Zr3TaC2 (C2/m)

This crystal was built from Ta2C (P-3m1) by replacing 75% of the Ta by Zr in an ordered pattern, then rearranging the Zr and Ta atoms into a pattern of space group C2/m.

How was it computed?
We optimised the atoms and lattice with plane-wave r2SCAN in our DFT code, keeping the symmetry. We then ran the hybrid HSE06 (our DFT code) on the result. For comparison we relaxed it with PBEsol (our DFT code).

Computing times, on virtual CPUs of a shared AMD EPYC server
Method | k-points | One run
r2SCAN (our DFT code) | 6×6×6 | 99 s on 1 CPU
r2SCAN (GPAW) | 6×6×6 | not given
PBEsol (our DFT code) | 6×6×6 | 73 s on 1 CPU
r2SCAN+rVV10 (VASP) | 6×6×6 | not given
OFR2 (VASP) | 6×6×6 | not given
HSE06 (our DFT code) | 6×6×6 | 1.7 min on 8 CPUs
HSEsol+SOC (our DFT code) | 6×6×6 | 9.1 min on 16 CPUs
One run is the wall time to compute the 12-atom cell from scratch, at fixed geometry with those k-points, plus any analysis of its bands, orbitals and charges, which differs between methods.

The cell's proportions changed by 41% as it relaxed. The formation energy's elemental references include diamond-cubic C. HSE06 tends to make a metal's bands too wide and its moments too large, so a GGA is often nearer to measurement. The density of states is a broadened average over interpolated bands, and can be 20% or more from the value at the Fermi level itself.

Where are the atoms?
{"space_group": "C2/m (No. 12)", "abc_angstrom": [11.337, 6.59, 5.537], "angles": [90, 108.91, 90], "sites": [["C", "4g", 0, 0.2609, 0], ["C", "4i", 0.7481, 0, 0.0115], ["Zr", "4i", 0.1229, 0, 0.2306], ["Zr", "8j", 0.3704, 0.2456, 0.2518], ["Ta", "4i", 0.6189, 0, 0.2161]]}

What does the calculation predict?
Property | r2SCAN | HSE06 | PBEsol
Formation energy (eV/atom) | −0.711 | n/a | −0.650
Volume per atom (Å³) | 16.31 | n/a | 15.86
Bulk modulus (GPa) | n/a | n/a | 155
Density of states within 0.4 eV of E_F (states/eV per atom) | 0.56 | 0.47 | 0.57
Shear modulus (GPa) | n/a | n/a | 67

It has no band gap in r2SCAN, and the states at the Fermi level are mainly Zr d and Ta d. It has none in HSE06 or HSEsol+SOC either. The machine-learned potential MACE-MPA-0 disagrees on the shear modulus, giving 44 GPa.

What is known of its stability?
At 0 K, PBEsol finds no imaginary vibration at the zone centre.